Computed properties of Pd2NiPtSi2 (Pmm2)

This crystal was built from PdNiGe (P4/nmm) by replacing Ge by Si, then making a 3 + 3 superlattice of Ni and Pt (100) planes.

Method
Structure relaxed by r2SCAN in our DFT code. Relaxed separately: the hybrid HSE06 (our DFT code), the machine-learned potential MACE-MPA-0 and N12 (VASP).

Computing times, on virtual CPUs of a shared AMD EPYC server
Method | k-points | One run
r2SCAN (our DFT code) | 9×5×3 | 2.8 min on 1 CPU
r2SCAN (VASP) | 9×5×3 | not given
N12 (VASP) | 9×5×3 | not given
r2SCAN+rVV10 (our DFT code) | 9×5×3 | 1.9 min on 1 CPU
HSE06 (our DFT code) | 9×5×3 | 2.3 min on 8 CPUs
MACE-MPA-0 | n/a | under 1 s on 1 CPU
One run is the wall time to compute the 18-atom cell from scratch, at fixed geometry with those k-points, plus any analysis of its bands, orbitals and charges, which differs between methods.

The properties listed below are for a state with no moment on Ni. HSE06 tends to make a metal's bands too wide and its moments too large, so a GGA is often nearer to measurement. N12 is a nonseparable gradient functional of the Minnesota family, fitted to molecules and solids. The density of states is a broadened average over interpolated bands, and can be 20% or more from the value at the Fermi level itself.

Structure
The crystal is orthorhombic (Pmm2). Its primitive cell in extended XYZ format, in Å:
18
Lattice="3.6713 0 0 0 6.1641 0 0 0 10.9806" pbc="T T T"
Pt 0 0.015 10.825
Pt 0 0.015 3.816
Pt 1.836 6.102 1.83
Ni 0 6.132 7.32
Ni 1.836 0.035 5.636
Ni 1.836 0.035 9.005
Si 0 1.515 1.83
Si 0 1.524 5.643
Si 0 1.524 8.998
Si 1.836 4.627 10.833
Si 1.836 4.627 3.807
Si 1.836 4.674 7.32
Pd 0 3.791 1.83
Pd 0 3.884 5.621
Pd 0 3.884 9.02
Pd 1.836 2.328 10.846
Pd 1.836 2.328 3.794
Pd 1.836 2.271 7.32

Properties
Method | Formation energy (eV/atom) | Volume per atom (Å³) | Bulk modulus (GPa) | Density of states within 0.4 eV of E_F (states/eV per atom)
r2SCAN | −0.652 | 13.81 | n/a | 0.20
HSE06 | −0.793 | 13.68 | n/a | 0.14
MACE-MPA-0 | −0.637 | 14.08 | 177 | n/a
N12 | −0.783 | 13.57 | n/a | 0.21

It has no band gap in r2SCAN. It has none in HSE06 either.

Stability
At 0 K, MACE-MPA-0 finds a vibration that is very soft or unstable.